Relaxed structures: Ge5SiN8

In Ge5SiN8, one N atom in 16 (next to 3 Ge) was replaced by C, O or S. All runs used one cell of 28 atoms, in which the atoms and the lattice relaxed.

C substituting for N (next to 3 Ge) in Ge5SiN8 (I-4), 1 in 16, spin-polarized, relaxed in PBEsol:
28
Lattice="0.0339 -0.0321 6.7355 -6.7948 -0.0312 -0.0343 -0.0312 -6.802 0.0325" pbc="T T T"
Si -3.418 -3.41 0.013
C -4.895 -0.205 0.613
N -1.893 -6.64 0.679
Ge -5.952 -1.755 0.836
Ge -0.896 -5.111 0.859
N -1.969 -3.59 0.998
N -4.868 -3.276 0.986
Ge -3.366 -0.026 1.704
N -6.583 -5.447 2.317
N -0.188 -1.49 2.401
Ge -5.081 -4.326 2.502
Ge -1.704 -2.551 2.521
N -3.552 -5.31 2.753
N -3.198 -1.533 2.757
Si -6.775 -0.069 3.325
N -1.488 -3.614 4.003
N -5.287 -3.271 3.995
Ge -2.508 -5.121 4.244
Ge -4.281 -1.742 4.22
N -5.329 -0.209 4.303
N -1.449 -6.646 4.384
Ge -0.001 -3.42 5.056
N -3.561 -4.859 5.736
N -3.248 -1.949 5.784
Ge -5.095 -5.94 5.854
Ge -1.677 -0.9 5.871
N -6.628 -4.948 6.057
N -0.185 -1.94 6.099

O substituting for N (next to 3 Ge) in Ge5SiN8 (I-4), 1 in 16, spin-polarized, relaxed in PBEsol:
28
Lattice="-0.0166 -0.0218 6.6696 -6.8247 -0.0149 0.0167 -0.015 -6.8678 0.0221" pbc="T T T"
Si -3.418 -3.448 0.024
O -4.878 -6.877 0.636
N -1.913 -6.688 0.655
Ge -0.9 -5.155 0.863
Ge -5.913 -1.78 0.926
N -1.971 -3.629 0.999
N -4.892 -3.388 0.972
Ge -3.378 -6.861 1.728
N -6.658 -5.471 2.386
N -0.219 -1.487 2.395
Ge -5.128 -4.389 2.512
Ge -1.741 -2.55 2.504
N -3.301 -1.55 2.674
N -3.598 -5.382 2.758
Si -0.023 -0.032 3.345
N -1.53 -3.629 3.975
N -5.334 -3.29 3.99
Ge -2.497 -5.17 4.213
Ge -4.342 -1.742 4.203
N -1.49 -6.734 4.338
N -5.392 -0.201 4.346
Ge -0.029 -3.428 5.008
N -3.575 -4.894 5.686
N -3.294 -1.976 5.746
Ge -5.128 -5.889 5.78
Ge -1.722 -0.937 5.829
N -6.709 -4.985 6.03
N -0.196 -1.942 6.066

S substituting for N (next to 3 Ge) in Ge5SiN8 (I-4), 1 in 16, relaxed in PBEsol:
28
Lattice="0.0354 0.0123 6.7269 -6.8947 -0.0252 -0.0354 -0.0248 -6.9637 -0.0132" pbc="T T T"
Si -3.443 -3.496 -0.003
S -5.021 -0.07 0.543
N -1.871 -6.786 0.651
Ge -0.901 -5.208 0.841
Ge -6.101 -1.969 0.859
N -2.013 -3.684 1.004
N -4.92 -3.401 0.998
Ge -3.266 -6.949 1.827
N -6.766 -5.518 2.363
N -0.228 -1.546 2.392
Ge -5.17 -4.495 2.537
Ge -1.759 -2.612 2.493
N -3.243 -1.568 2.744
N -3.563 -5.429 2.795
Si -0.006 -0.051 3.322
N -1.509 -3.643 3.972
N -5.348 -3.353 4.013
Ge -4.344 -1.783 4.226
N -5.434 -0.274 4.216
N -1.46 -6.801 4.337
Ge -2.432 -5.197 4.252
Ge -0.041 -3.406 5.015
Ge -5.21 -5.697 5.306
N -3.506 -4.929 5.737
N -3.245 -2.012 5.747
Ge -1.72 -0.895 5.884
N -6.78 -4.941 6.004
N -0.201 -1.941 6.092

S substituting for N (next to 3 Ge) in Ge5SiN8 (I-4), 1 in 16, relaxed in r2SCAN:
28
Lattice="0.0346 0.0148 6.7287 -6.8839 -0.0265 -0.0347 -0.026 -6.9593 -0.0158" pbc="T T T"
Si -3.44 -3.496 -0.001
S -4.995 -0.1 0.529
N -1.881 -6.765 0.636
Ge -0.896 -5.204 0.841
Ge -6.101 -1.974 0.862
N -2.019 -3.691 1.013
N -4.907 -3.391 1.012
Ge -3.261 -6.942 1.821
N -6.741 -5.53 2.348
N -0.245 -1.532 2.377
Ge -1.757 -2.615 2.497
Ge -5.164 -4.488 2.553
N -3.565 -5.434 2.799
N -3.222 -1.553 2.756
Si -0.006 -0.052 3.325
N -1.493 -3.656 3.961
N -5.359 -3.311 3.991
Ge -4.329 -1.778 4.225
N -5.437 -0.292 4.228
N -1.448 -6.783 4.349
Ge -2.438 -5.191 4.251
Ge -0.038 -3.402 5.016
Ge -5.214 -5.702 5.306
N -3.519 -4.907 5.721
N -3.226 -2.021 5.737
Ge -1.715 -0.889 5.887
N -6.756 -4.922 6.02
N -0.215 -1.952 6.105
